Ba2Sr2ZnCd (Amm2)

This crystal was modelled from Ba2Zn (I4/mmm) by replacing 50% of the Zn by Cd in an ordered pattern, then replacing 50% of the Ba by Sr in an ordered pattern.

Method
The geometry is from r2SCAN (our DFT code, 500 eV cutoff) under symmetry constraints. Values from the hybrid HSE06 (our DFT code) and PBEsol (our DFT code) follow a separate relaxation.

Computing times, on virtual CPUs of a shared AMD EPYC server
Method | k-points | One run
r2SCAN (our DFT code) | 7×7×7 | 2.6 min on 1 CPU
PBEsol (our DFT code) | 7×7×7 | 84 s on 1 CPU
r2SCAN+SOC (our DFT code) | 7×7×7 | 3.2 min on 2 CPUs
HSE06 (our DFT code) | 6×6×6 | 1.9 min on 8 CPUs
HSE12s (our DFT code) | 6×6×6 | 95 s on 8 CPUs
One run is the wall time to compute the 6-atom cell from scratch, at fixed geometry with those k-points, plus any analysis of its bands, orbitals and charges, which differs between methods.

HSE06 tends to make a metal's bands too wide and its moments too large, so a GGA is often nearer to measurement. The density of states is a broadened average over interpolated bands, and can be 20% or more from the value at the Fermi level itself.

Structure
The crystal is orthorhombic (Amm2). Its primitive cell in fractional coordinates:
a, b, c = 8.004, 8.004, 5.835 Å; α, β, γ = 90°, 90°, 137.33°
Cd 0.9973 0.0027 0
Zn 0.5032 0.4968 0.5
Ba 0.6333 0.3667 0
Ba 0.8667 0.1333 0.5
Sr 0.1273 0.8727 0.5
Sr 0.3722 0.6278 0

Properties
Formation energy (eV/atom): r2SCAN gives −0.188, HSE06 gives −0.167, PBEsol gives −0.165
Volume per atom (Å³): r2SCAN gives 42.23, HSE06 gives 43.34, PBEsol gives 39.41
Bulk modulus (GPa): HSE06 gives 15, PBEsol gives 18
Density of states within 0.4 eV of E_F (states/eV per atom): r2SCAN gives 0.90, HSE06 gives 0.84, PBEsol gives 0.92
Shear modulus (GPa): HSE06 gives 11, PBEsol gives 12
Debye temperature from elasticity (K): HSE06 gives 155, PBEsol gives 158

It has no band gap in r2SCAN. It has none in HSE06 or HSE12s either. Local-orbital vdW-DF-C09 in the program SIESTA disagrees on the volume per atom, giving 36.29 Å³.

Stability
At 0 K, r2SCAN finds no imaginary vibration at the zone centre, though the machine-learned potential PET-MAD-S 1.6 finds a vibration that is very soft or unstable.